Relaxed structures: CoRh2O4

In CoRh2O4, one Co atom in 4 was replaced by Ga, In or Sb. All runs used one cell of 28 atoms, in which the atoms and the lattice relaxed.

CoRh2O4 (I41/amd), spin-polarized, relaxed in PBEsol (VASP):
{"group": "I4_1/amd", "origin": 2, "cell": {"a": 5.959, "c": 8.427}, "sites": [["Co", "4b", 0, 0.25, 0.375], ["O", "16h", 0, 0.0165, 0.7582], ["Rh", "8c", 0, 0, 0]]}

Ga substituting for Co in CoRh2O4 (I41/amd), 1 in 4, spin-polarized, relaxed in PBEsol (VASP):
{"group": "P-4m2", "cell": {"a": 5.97, "c": 8.438}, "sites": [["Co", "1c", 0.5, 0.5, 0.5], ["Co", "2g", 0, 0.5, 0.2518], ["Ga", "1a", 0, 0, 0], ["O", "4j", 0, 0.2336, 0.3842], ["O", "4j", 0, 0.262, 0.8701], ["O", "4k", 0.2332, 0.5, 0.6344], ["O", "4k", 0.2669, 0.5, 0.1181], ["Rh", "4j", 0, 0.2499, 0.6241], ["Rh", "4k", 0.2528, 0.5, 0.8753]]}

In substituting for Co in CoRh2O4 (I41/amd), 1 in 4, spin-polarized, relaxed in PBEsol (VASP):
{"group": "P-4m2", "cell": {"a": 6.025, "c": 8.512}, "sites": [["Co", "1c", 0.5, 0.5, 0.5], ["Co", "2g", 0, 0.5, 0.2498], ["In", "1a", 0, 0, 0], ["O", "4j", 0, 0.23, 0.3804], ["O", "4j", 0, 0.2811, 0.8555], ["O", "4k", 0.2329, 0.5, 0.6299], ["O", "4k", 0.2661, 0.5, 0.1134], ["Rh", "4j", 0, 0.2515, 0.6197], ["Rh", "4k", 0.2551, 0.5, 0.8716]]}

Sb substituting for Co in CoRh2O4 (I41/amd), 1 in 4, spin-polarized, relaxed in PBEsol (VASP):
{"group": "P-4m2", "cell": {"a": 6.044, "c": 8.556}, "sites": [["Co", "1c", 0.5, 0.5, 0.5], ["Co", "2g", 0, 0.5, 0.249], ["O", "4j", 0, 0.2294, 0.3804], ["O", "4j", 0, 0.2839, 0.8519], ["O", "4k", 0.2334, 0.5, 0.6292], ["O", "4k", 0.2666, 0.5, 0.1127], ["Rh", "4j", 0, 0.2525, 0.6183], ["Rh", "4k", 0.2555, 0.5, 0.8702], ["Sb", "1a", 0, 0, 0]]}

Sb substituting for Co in CoRh2O4 (I41/amd), 1 in 4, spin-polarized, relaxed in LAK (VASP):
{"group": "P-4m2", "cell": {"a": 6.192, "c": 8.742}, "sites": [["Co", "1c", 0.5, 0.5, 0.5], ["Co", "2g", 0, 0.5, 0.2505], ["O", "4j", 0, 0.2294, 0.382], ["O", "4j", 0, 0.28, 0.856], ["O", "4k", 0.2317, 0.5, 0.63], ["O", "4k", 0.2675, 0.5, 0.1139], ["Rh", "4j", 0, 0.2524, 0.6195], ["Rh", "4k", 0.2542, 0.5, 0.8706], ["Sb", "1a", 0, 0, 0]]}
